Relaxed structures: Gd2Au2GaP

Hydrostatic pressure was applied to Gd2Au2GaP. The atoms and the lattice relaxed at each pressure.

Gd2Au2GaP (P-6m2), at 2 GPa, spin-polarized, relaxed in PBEsol:
{"group": "P-6m2", "cell": {"a": 4.301, "c": 7.522}, "sites": [["Au", "1d", "1/3", "2/3", 0.5], ["Au", "1e", "2/3", "1/3", 0], ["Ga", "1f", "2/3", "1/3", 0.5], ["Gd", "2g", 0, 0, 0.2536], ["P", "1c", "1/3", "2/3", 0]]}

Gd2Au2GaP (P-6m2), at 4 GPa, spin-polarized, relaxed in PBEsol:
{"group": "P-6m2", "cell": {"a": 4.289, "c": 7.417}, "sites": [["Au", "1d", "1/3", "2/3", 0.5], ["Au", "1e", "2/3", "1/3", 0], ["Ga", "1f", "2/3", "1/3", 0.5], ["Gd", "2g", 0, 0, 0.2535], ["P", "1c", "1/3", "2/3", 0]]}

Gd2Au2GaP (P-6m2), at 6 GPa, spin-polarized, relaxed in PBEsol:
{"group": "P-6m2", "cell": {"a": 4.278, "c": 7.318}, "sites": [["Au", "1d", "1/3", "2/3", 0.5], ["Au", "1e", "2/3", "1/3", 0], ["Ga", "1f", "2/3", "1/3", 0.5], ["Gd", "2g", 0, 0, 0.2534], ["P", "1c", "1/3", "2/3", 0]]}

Gd2Au2GaP (P-6m2), at 8 GPa, spin-polarized, relaxed in PBEsol:
{"group": "P-6m2", "cell": {"a": 4.27, "c": 7.221}, "sites": [["Au", "1d", "1/3", "2/3", 0.5], ["Au", "1e", "2/3", "1/3", 0], ["Ga", "1f", "2/3", "1/3", 0.5], ["Gd", "2g", 0, 0, 0.2533], ["P", "1c", "1/3", "2/3", 0]]}
